Fe2PtAgNi4 (P4/mmm)

Fe2PtAgNi4 was built from Fe2PtPdNi4 (P4/mmm; itself made from Ni3Fe by substitution) by replacing Pd by Ag.

VASP relaxed the cell in PBEsol, with PBE PAW potentials (Fe, Ni, Ag, Pt), a 500 eV cutoff, Gaussian smearing of 0.1 eV. That geometry also served for the hybrid HSE06 (our DFT code).

Computing times, on virtual CPUs of a shared AMD EPYC server
Method | k-points | One run
PBEsol (VASP) | 10×10×5 | not given
mBEEF (VASP) | 10×10×5 | not given
r2SCAN (our DFT code) | 10×10×5 | 78 s on 1 CPU
HSE06 (our DFT code) | 8×8×4 | 78 s on 8 CPUs
HISS (our DFT code) | 8×8×4 | 92 s on 8 CPUs
PBEsol+DMFT (w2dynamics) | 14×14×6 | not given
One run is the wall time to compute the 8-atom cell from scratch, at fixed geometry with those k-points, plus any analysis of its bands, orbitals and charges, which differs between methods. DMFT's k-points and times are for primitive cells, which can have fewer atoms, and one run covers its bands and all the iterations of its loop.

The anisotropy is the energy with the spins across an axis, as a mean over such directions, less that with them along it. Here that axis is the crystal's main axis of symmetry. It is the spin-orbit part alone, with no dipolar or shape energy, for a perfectly ordered crystal at 0 K, from the magnetic force theorem on a finer k-mesh than the one listed (in the first method, 18×18×9). In tests on 17 metals, PBEsol gave the measured sign for 16, but came within a factor of two for only 10. HSE06 tends to make a metal's bands too wide and its moments too large, so a GGA is often nearer to measurement. Bulk Fe2PtAgNi4 was computed with parallel spins. At its relaxed geometry under PBEsol, one antiparallel start ends about 20 meV per magnetic atom higher, and no other order was tried.

Property | Method and value
Formation energy (eV/atom) | PBEsol gives 0.026
Spin moment per atom (μB) | PBEsol gives 1.11, HSE06 gives 1.35
Volume per atom (Å³) | PBEsol gives 12.08
Magnetocrystalline anisotropy (positive for an easy axis), in meV/atom | PBEsol gives −0.044

It has no band gap in PBEsol, and the states at the Fermi level are mainly Ni d and Fe d. It has none in HSE06 or HISS either. r2SCAN in our DFT code disagrees on the magnetocrystalline anisotropy (positive for an easy axis), giving 0.023 meV/atom. Dynamical mean-field theory (PBEsol+DMFT in w2dynamics; U = 6.6 eV and J = 0.82 eV on Fe d; U = 8.5 eV and J = 0.93 eV on Ni d) describes the paramagnet at 600 K. Such results depend on U and J. The paramagnet is a bad metal, in which d electrons of Fe scatter too strongly to form quasiparticles, so it has no mass enhancement. It has unscreened d moments of up to 2.7 μB.

At 0 K, PBEsol in our DFT code finds no imaginary vibration at the zone centre. In PBEsol it is unstable against its elements.

The crystal is tetragonal (P4/mmm). Its primitive cell in POSCAR format:
Fe2PtAgNi4
1.0
3.6799 0 0
0 3.6799 0
0 0 7.1352
Fe Ni Ag Pt
2 4 1 1
Direct
0 0 0
0 0 0.5
0 0.5 0.2523
0.5 0 0.2523
0 0.5 0.7477
0.5 0 0.7477
0.5 0.5 0
0.5 0.5 0.5